Relaxed structures: Mo4S5Se3

Biaxial strain was applied to Mo4S5Se3 in the (0001) plane. Positive strain is tensile. The atoms and the rest of the lattice relaxed, so that the only stress is the imposed one.

Mo4S5Se3 (P3m1), -2.4% biaxial strain in the (0001) plane, relaxed in PBE+D3(BJ) (VASP):
{"group": "P3m1", "cell": {"a": 3.119, "c": 24.865}, "sites": [["Mo", "1a", 0, 0, 0.3684], ["Mo", "1a", 0, 0, 0.8829], ["Mo", "1c", "2/3", "1/3", 0.1257], ["Mo", "1c", "2/3", "1/3", 0.6204], ["S", "1a", 0, 0, 0.0623], ["S", "1a", 0, 0, 0.1891], ["S", "1a", 0, 0, 0.5576], ["S", "1c", "2/3", "1/3", 0.3056], ["S", "1c", "2/3", "1/3", 0.9458], ["Se", "1a", 0, 0, 0.6907], ["Se", "1c", "2/3", "1/3", 0.4387], ["Se", "1c", "2/3", "1/3", 0.8127]]}

Mo4S5Se3 (P3m1), -1.2% biaxial strain in the (0001) plane, relaxed in PBE+D3(BJ) (VASP):
{"group": "P3m1", "cell": {"a": 3.157, "c": 24.754}, "sites": [["Mo", "1a", 0, 0, 0.3685], ["Mo", "1a", 0, 0, 0.8828], ["Mo", "1c", "2/3", "1/3", 0.1257], ["Mo", "1c", "2/3", "1/3", 0.6205], ["S", "1a", 0, 0, 0.0626], ["S", "1a", 0, 0, 0.1888], ["S", "1a", 0, 0, 0.5579], ["S", "1c", "2/3", "1/3", 0.3059], ["S", "1c", "2/3", "1/3", 0.9455], ["Se", "1a", 0, 0, 0.6905], ["Se", "1c", "2/3", "1/3", 0.4385], ["Se", "1c", "2/3", "1/3", 0.8129]]}

Mo4S5Se3 (P3m1), +1.2% biaxial strain in the (0001) plane, relaxed in PBE+D3(BJ) (VASP):
{"group": "P3m1", "cell": {"a": 3.234, "c": 24.538}, "sites": [["Mo", "1a", 0, 0, 0.3686], ["Mo", "1a", 0, 0, 0.8827], ["Mo", "1c", "2/3", "1/3", 0.1256], ["Mo", "1c", "2/3", "1/3", 0.6206], ["S", "1a", 0, 0, 0.063], ["S", "1a", 0, 0, 0.1883], ["S", "1a", 0, 0, 0.5585], ["S", "1c", "2/3", "1/3", 0.3066], ["S", "1c", "2/3", "1/3", 0.9448], ["Se", "1a", 0, 0, 0.69], ["Se", "1c", "2/3", "1/3", 0.438], ["Se", "1c", "2/3", "1/3", 0.8133]]}

Mo4S5Se3 (P3m1), +2.4% biaxial strain in the (0001) plane, relaxed in PBE+D3(BJ) (VASP):
{"group": "P3m1", "cell": {"a": 3.272, "c": 24.436}, "sites": [["Mo", "1a", 0, 0, 0.3687], ["Mo", "1a", 0, 0, 0.8826], ["Mo", "1c", "2/3", "1/3", 0.1256], ["Mo", "1c", "2/3", "1/3", 0.6206], ["S", "1a", 0, 0, 0.0632], ["S", "1a", 0, 0, 0.1881], ["S", "1a", 0, 0, 0.5588], ["S", "1c", "2/3", "1/3", 0.3069], ["S", "1c", "2/3", "1/3", 0.9444], ["Se", "1a", 0, 0, 0.6898], ["Se", "1c", "2/3", "1/3", 0.4378], ["Se", "1c", "2/3", "1/3", 0.8135]]}

Mo4S5Se3 (P3m1), +2.4% biaxial strain in the (0001) plane, other dimensions held, relaxed in PBE+D3(BJ) (VASP):
{"group": "P3m1", "cell": {"a": 3.272, "c": 24.642}, "sites": [["Mo", "1a", 0, 0, 0.3688], ["Mo", "1a", 0, 0, 0.8825], ["Mo", "1c", "2/3", "1/3", 0.1256], ["Mo", "1c", "2/3", "1/3", 0.6207], ["S", "1a", 0, 0, 0.0637], ["S", "1a", 0, 0, 0.1876], ["S", "1a", 0, 0, 0.5593], ["S", "1c", "2/3", "1/3", 0.3074], ["S", "1c", "2/3", "1/3", 0.9439], ["Se", "1a", 0, 0, 0.6893], ["Se", "1c", "2/3", "1/3", 0.4374], ["Se", "1c", "2/3", "1/3", 0.8139]]}
